Ag3InSnBi (R3)

This crystal was built from Au3InSnBi (R3; itself made from Au5Sn by substitution) by replacing Au by Ag.

Method
We optimised the atoms and lattice with plane-wave r2SCAN in VASP, keeping the symmetry. For comparison we relaxed it with PBEsol (GPAW) and the machine-learned potential PET-OMAD-S.

Computing times, on virtual CPUs of a shared Intel Xeon server
Method | k-points | One run
r2SCAN (VASP) | 8×8×8 | not given
r2SCAN (GPAW) | 8×8×8 | 3.3 min on 8 CPUs
PBEsol (GPAW) | 8×8×8 | 2.1 min on 4 CPUs
OFR2 (VASP) | 8×8×8 | not given
r2SCAN+rVV10 (VASP) | 8×8×8 | not given
HSE06 (VASP) | 6×6×6 | not given
PET-OMAD-S | n/a | under 1 s on 1 CPU
One run is the wall time to compute the 6-atom cell from scratch, at fixed geometry with those k-points, plus any analysis of its bands, orbitals and charges, which differs between methods. HSE06 (VASP) takes its exact exchange from every second k-point along each axis.

The cell's proportions changed by 35% as it relaxed. The density of states is a broadened average over interpolated bands, and can be 20% or more from the value at the Fermi level itself.

Structure
data_Ag3InSnBi
_symmetry_space_group_name_H-M 'R3'
_symmetry_Int_Tables_number 146
_cell_length_a 5.886
_cell_length_b 5.886
_cell_length_c 13.619
_cell_angle_alpha 90
_cell_angle_beta 90
_cell_angle_gamma 120
loop_
_atom_site_label
_atom_site_fract_x
_atom_site_fract_y
_atom_site_fract_z
In1 0 0 0.3682
Sn1 0 0 0.0009
Ag1 0.3318 0.1966 0.1678
Bi1 0 0 0.6275

Stability
At 0 K, PET-OMAD-S finds a vibration that is very soft or unstable. In r2SCAN it is unstable against its elements.

Properties
Property | r2SCAN | PBEsol | PET-OMAD-S
Formation energy (eV/atom) | 0.118 | 0.047 | 0.032
Volume per atom (Å³) | 22.70 | 21.75 | 21.74
Density of states at E_F (states/eV per atom) | 0.29 | 0.30 | n/a

It has no band gap in r2SCAN. It has none in HSE06 either. With 11×11×11 k-points in place of 8×8×8, r2SCAN gives a density of states at E_F of 0.32 states/eV per atom.